Hexagonal KMnBO3 from first principles

The starting structure is that of NaMgBO3 (C2/c), with Mg replaced by Mn, and Na replaced by K.

VASP relaxed the atoms and the lattice in PBE+U, with PBE PAW potentials (B, O, K_sv, Mn_pv), a 520 eV cutoff, Gaussian smearing of 0.05 eV, U = 3.9 eV on Mn d and 4×4×3 k-points along the computed cell's own vectors. r2SCAN was run once at that geometry, with no U, from the same starting spins. The spins are collinear and spin–orbit coupling is left out, so no moment has an orbital part. An atom's moment is the part within a sphere round it, so the atoms' moments needn't add up to the cell's. In a test, such moments on V to Ni lay typically 0.2 to 0.4 μB from measured ordered moments. In a test, a search of spin orders like the one below ended with antiparallel spins for three in four known antiferromagnets, and with parallel ones for seven in eight ferromagnets.

Computing times, on virtual CPUs of a shared server
Method | k-points | Work | Runs | Total CPU time
PBE+U (VASP) | 4×4×3 | 1 cell of 24 atoms, relaxed | 8 | 2.8 h
r2SCAN (VASP) | 4×4×3 | 1 cell of 24 atoms, fixed geometry | 1 | 55 min
A total includes any relaxation, mostly from another method's geometry, and further runs for band edges, spin states, other properties or references, whose cells and meshes can differ.

The PBE+U formation energy is against the pure elements, each relaxed by the same method but with no U on Mn. It includes the fitted corrections of Wang et al. (2021) that the Materials Project uses: −0.687 eV for each O and −1.668 eV for each Mn. In a test on known compounds, such values lay typically 0.05 eV per atom from measured enthalpies, and over 0.18 in one case of ten. It doesn't show whether the crystal is stable against other compounds.

The crystal is hexagonal (P63/mmc). Its 24-atom cell in fractional coordinates:
a, b, c = 5.378, 5.896, 9.316 Å; α, β, γ = 90°, 90°, 90°
B 0.5 0.25 0.8333
B 0 0.75 0.6667
B 0 0.25 0.3333
B 0.5 0.75 0.1667
O 0 0.75 0.817
O 0.2745 0.25 0.9085
O 0.7745 0.75 0.5915
O 0.7255 0.25 0.9085
O 0.2255 0.75 0.5915
O 0.5 0.25 0.683
O 0.5 0.75 0.317
O 0.7745 0.25 0.4085
O 0.2745 0.75 0.0915
O 0.2255 0.25 0.4085
O 0.7255 0.75 0.0915
O 0 0.25 0.183
K 0 0.25 0.6667
K 0.5 0.75 0.8333
K 0.5 0.25 0.1667
K 0 0.75 0.3333
Mn 0 0 0
Mn 0 0.5 0
Mn 0.5 0 0.5
Mn 0.5 0.5 0.5

Spin moments in μB, in the same order of atoms:
PBE+U: 0.00 0.00 0.00 0.00 0.00 0.00 0.00 0.00 0.00 0.00 0.00 0.00 0.00 0.00 0.00 0.00 0.00 0.00 0.00 0.00 4.63 −4.63 −4.63 4.63
r2SCAN: 0.00 0.00 0.00 0.00 0.00 0.00 0.00 0.00 0.00 0.00 0.00 0.00 0.00 0.00 0.00 0.00 0.00 0.00 0.00 0.00 4.56 −4.56 −4.56 4.56

Property | Method and value
Net spin moment of the 24-atom cell | PBE+U gives 0.00 μB, r2SCAN gives 0.00 μB
Formation energy | PBE+U gives −2.373 eV/atom
Volume | PBE+U gives 12.31 Å³ per atom

In PBE+U the state given has antiparallel spins that cancel, and a gap at the computed k-points. Its spins started with sizes of 5 μB on Mn. The cell was doubled to hold this order. The crystal was first relaxed from a start with parallel spins, and two other patterns of signs were then tried at that geometry. The lower lay 30 meV per atom of Mn below the first state, so it was relaxed in its turn and is the one given. The first had parallel spins, with a net moment of 20.00 μB for this cell. An order that wasn't tried may lie lower. The relaxation kept the symmetry of the atoms and their starting spins. Any distortions of under 0.02 Å were then averaged out. The crystal started in the space group C2/c and ended in P63/mmc. That change may belong to this one state at 0 K, and need not be seen in a sample.